Relaxed structures: Ga4Al4P5As3

In Ga4Al4P5As3, every P atom was replaced by N or Sb. Each began in the structure of Ga4Al4P5As3, and the atoms and the lattice relaxed within its symmetry.

Ga4Al4P5As3 (P3m1), relaxed in PBEsol (VASP):
{"group": "P3m1", "cell": {"a": 3.903, "c": 25.715}, "sites": [["Al", "1a", 0, 0, 0.3709], ["Al", "1a", 0, 0, 0.6227], ["Al", "1a", 0, 0, 0.8817], ["Al", "1c", "2/3", "1/3", 0.2484], ["As", "1a", 0, 0, 0.7185], ["As", "1c", "2/3", "1/3", 0.5887], ["As", "1c", "2/3", "1/3", 0.8476], ["Ga", "1a", 0, 0, 0.1263], ["Ga", "1c", "2/3", "1/3", 0.0042], ["Ga", "1c", "2/3", "1/3", 0.4933], ["Ga", "1c", "2/3", "1/3", 0.7525], ["P", "1a", 0, 0, 0.2185], ["P", "1a", 0, 0, 0.4634], ["P", "1a", 0, 0, 0.9741], ["P", "1c", "2/3", "1/3", 0.0964], ["P", "1c", "2/3", "1/3", 0.3408]]}

Ga4Al4P5As3 (P3m1), relaxed in optPBE-vdW (VASP):
{"group": "P3m1", "cell": {"a": 3.955, "c": 26.077}, "sites": [["Al", "1a", 0, 0, 0.3706], ["Al", "1a", 0, 0, 0.6223], ["Al", "1a", 0, 0, 0.8817], ["Al", "1c", "2/3", "1/3", 0.2488], ["As", "1a", 0, 0, 0.7179], ["As", "1c", "2/3", "1/3", 0.5889], ["As", "1c", "2/3", "1/3", 0.8481], ["Ga", "1a", 0, 0, 0.1269], ["Ga", "1c", "2/3", "1/3", 0.0043], ["Ga", "1c", "2/3", "1/3", 0.493], ["Ga", "1c", "2/3", "1/3", 0.7525], ["P", "1a", 0, 0, 0.2193], ["P", "1a", 0, 0, 0.4626], ["P", "1a", 0, 0, 0.9737], ["P", "1c", "2/3", "1/3", 0.0965], ["P", "1c", "2/3", "1/3", 0.3408]]}

Ga4Al4N5As3 (P3m1), unstable to distortion according to a learned potential, relaxed in PBEsol (VASP):
{"group": "P3m1", "cell": {"a": 3.121, "c": 27.419}, "sites": [["Al", "1a", 0, 0, 0.3324], ["Al", "1a", 0, 0, 0.6069], ["Al", "1a", 0, 0, 0.9581], ["Al", "1c", "2/3", "1/3", 0.241], ["As", "1a", 0, 0, 0.7041], ["As", "1c", "2/3", "1/3", 0.5182], ["As", "1c", "2/3", "1/3", 0.8955], ["Ga", "1a", 0, 0, 0.1478], ["Ga", "1c", "2/3", "1/3", 0.0521], ["Ga", "1c", "2/3", "1/3", 0.4271], ["Ga", "1c", "2/3", "1/3", 0.7862], ["N", "1a", 0, 0, 0.0269], ["N", "1a", 0, 0, 0.2185], ["N", "1a", 0, 0, 0.4009], ["N", "1c", "2/3", "1/3", 0.1226], ["N", "1c", "2/3", "1/3", 0.3095]]}

Ga4Al4N5As3 (P3m1), unstable to distortion according to a learned potential, relaxed in optPBE-vdW (VASP):
{"group": "P3m1", "cell": {"a": 3.188, "c": 28.177}, "sites": [["Al", "1a", 0, 0, 0.3303], ["Al", "1a", 0, 0, 0.6024], ["Al", "1a", 0, 0, 0.9636], ["Al", "1c", "2/3", "1/3", 0.2411], ["As", "1a", 0, 0, 0.7004], ["As", "1c", "2/3", "1/3", 0.5128], ["As", "1c", "2/3", "1/3", 0.9071], ["Ga", "1a", 0, 0, 0.1496], ["Ga", "1c", "2/3", "1/3", 0.0555], ["Ga", "1c", "2/3", "1/3", 0.4231], ["Ga", "1c", "2/3", "1/3", 0.7822], ["N", "1a", 0, 0, 0.0306], ["N", "1a", 0, 0, 0.2193], ["N", "1a", 0, 0, 0.3972], ["N", "1c", "2/3", "1/3", 0.1249], ["N", "1c", "2/3", "1/3", 0.308]]}

Ga4Al4Sb5As3 (P3m1), relaxed in r2SCAN (VASP):
{"group": "P3m1", "cell": {"a": 4.215, "c": 27.81}, "sites": [["Al", "1a", 0, 0, 0.3834], ["Al", "1a", 0, 0, 0.6297], ["Al", "1a", 0, 0, 0.8612], ["Al", "1c", "2/3", "1/3", 0.252], ["As", "1a", 0, 0, 0.7187], ["As", "1c", "2/3", "1/3", 0.6031], ["As", "1c", "2/3", "1/3", 0.8354], ["Ga", "1a", 0, 0, 0.1216], ["Ga", "1c", "2/3", "1/3", 0.5143], ["Ga", "1c", "2/3", "1/3", 0.7461], ["Ga", "1c", "2/3", "1/3", 0.9922], ["Sb", "1a", 0, 0, 0.217], ["Sb", "1a", 0, 0, 0.4795], ["Sb", "1a", 0, 0, 0.9579], ["Sb", "1c", "2/3", "1/3", 0.0876], ["Sb", "1c", "2/3", "1/3", 0.3481]]}

Ga4Al4Sb5As3 (P3m1), relaxed in PBEsol (VASP):
{"group": "P3m1", "cell": {"a": 4.208, "c": 27.73}, "sites": [["Al", "1a", 0, 0, 0.3835], ["Al", "1a", 0, 0, 0.6296], ["Al", "1a", 0, 0, 0.8612], ["Al", "1c", "2/3", "1/3", 0.252], ["As", "1a", 0, 0, 0.719], ["As", "1c", "2/3", "1/3", 0.6031], ["As", "1c", "2/3", "1/3", 0.8354], ["Ga", "1a", 0, 0, 0.1216], ["Ga", "1c", "2/3", "1/3", 0.5142], ["Ga", "1c", "2/3", "1/3", 0.7459], ["Ga", "1c", "2/3", "1/3", 0.9922], ["Sb", "1a", 0, 0, 0.2168], ["Sb", "1a", 0, 0, 0.4796], ["Sb", "1a", 0, 0, 0.958], ["Sb", "1c", "2/3", "1/3", 0.0876], ["Sb", "1c", "2/3", "1/3", 0.3481]]}

Ga4Al4Sb5As3 (P3m1), relaxed in optPBE-vdW (VASP):
{"group": "P3m1", "cell": {"a": 4.275, "c": 28.223}, "sites": [["Al", "1a", 0, 0, 0.383], ["Al", "1a", 0, 0, 0.6293], ["Al", "1a", 0, 0, 0.8616], ["Al", "1c", "2/3", "1/3", 0.2524], ["As", "1a", 0, 0, 0.7182], ["As", "1c", "2/3", "1/3", 0.6027], ["As", "1c", "2/3", "1/3", 0.8356], ["Ga", "1a", 0, 0, 0.1224], ["Ga", "1c", "2/3", "1/3", 0.5136], ["Ga", "1c", "2/3", "1/3", 0.7458], ["Ga", "1c", "2/3", "1/3", 0.9925], ["Sb", "1a", 0, 0, 0.2179], ["Sb", "1a", 0, 0, 0.4787], ["Sb", "1a", 0, 0, 0.958], ["Sb", "1c", "2/3", "1/3", 0.0881], ["Sb", "1c", "2/3", "1/3", 0.3482]]}
